Relaxed structures: Ag3ZnIn3

In Ag3ZnIn3, one Zn atom in 4 was replaced by Li or Ga. All runs used one cell of 28 atoms, in which the atoms and the lattice relaxed.

Ag3ZnIn3 (P63/mmc), relaxed in r2SCAN (doubtful: the k-mesh, or the interpolation on it, may be too coarse):
{"group": "P6_3/mmc", "cell": {"a": 8.577, "c": 4.476}, "sites": [["Ag", "6h", 0.1111, 0.5556, 0.25], ["In", "6h", 0.1449, 0.2898, 0.75], ["Zn", "2d", "1/3", "2/3", 0.75]]}

Ag3ZnIn3 (P63/mmc), relaxed in PBEsol (doubtful: the k-mesh, or the interpolation on it, may be too coarse):
{"group": "P6_3/mmc", "cell": {"a": 8.474, "c": 4.453}, "sites": [["Ag", "6h", 0.1107, 0.5553, 0.25], ["In", "6h", 0.1447, 0.2893, 0.75], ["Zn", "2d", "1/3", "2/3", 0.75]]}

Li substituting for Zn in Ag3ZnIn3 (P63/mmc), 1 in 4, relaxed in r2SCAN (doubtful: the k-mesh, or the interpolation on it, may be too coarse):
{"group": "P-6m2", "cell": {"a": 8.526, "c": 9.032}, "sites": [["Ag", "3j", 0.2208, 0.4416, 0], ["Ag", "3k", 0.2226, 0.4452, 0.5], ["Ag", "6n", 0.1113, 0.2225, 0.2512], ["In", "3j", 0.3727, 0.1863, 0], ["In", "3k", 0.3806, 0.1903, 0.5], ["In", "6n", 0.5228, 0.0457, 0.2486], ["Li", "1a", 0, 0, 0], ["Zn", "1b", 0, 0, 0.5], ["Zn", "2h", "1/3", "2/3", 0.2484]]}

Li substituting for Zn in Ag3ZnIn3 (P63/mmc), 1 in 4, relaxed in PBEsol (doubtful: the k-mesh, or the interpolation on it, may be too coarse):
{"group": "P-6m2", "cell": {"a": 8.422, "c": 8.979}, "sites": [["Ag", "3j", 0.2208, 0.4416, 0], ["Ag", "3k", 0.2223, 0.4445, 0.5], ["Ag", "6n", 0.1116, 0.2231, 0.2511], ["In", "3j", 0.3709, 0.1855, 0], ["In", "3k", 0.3807, 0.1903, 0.5], ["In", "6n", 0.5234, 0.0468, 0.2483], ["Li", "1a", 0, 0, 0], ["Zn", "1b", 0, 0, 0.5], ["Zn", "2h", "1/3", "2/3", 0.249]]}

Ga substituting for Zn in Ag3ZnIn3 (P63/mmc), 1 in 4, relaxed in r2SCAN:
{"group": "P-6m2", "cell": {"a": 8.721, "c": 8.758}, "sites": [["Ag", "3j", 0.2233, 0.4467, 0], ["Ag", "3k", 0.2235, 0.4471, 0.5], ["Ag", "6n", 0.1106, 0.2212, 0.2512], ["Ga", "1a", 0, 0, 0], ["In", "3j", 0.381, 0.1905, 0], ["In", "3k", 0.3716, 0.1858, 0.5], ["In", "6n", 0.5186, 0.0372, 0.2523], ["Zn", "1b", 0, 0, 0.5], ["Zn", "2h", "1/3", "2/3", 0.249]]}

Ga substituting for Zn in Ag3ZnIn3 (P63/mmc), 1 in 4, relaxed in PBEsol:
{"group": "P-6m2", "cell": {"a": 8.607, "c": 8.705}, "sites": [["Ag", "3j", 0.223, 0.4459, 0], ["Ag", "3k", 0.2232, 0.4464, 0.5], ["Ag", "6n", 0.1107, 0.2213, 0.2508], ["Ga", "1a", 0, 0, 0], ["In", "3j", 0.3832, 0.1916, 0], ["In", "3k", 0.3728, 0.1864, 0.5], ["In", "6n", 0.5185, 0.0371, 0.2525], ["Zn", "1b", 0, 0, 0.5], ["Zn", "2h", "1/3", "2/3", 0.2488]]}
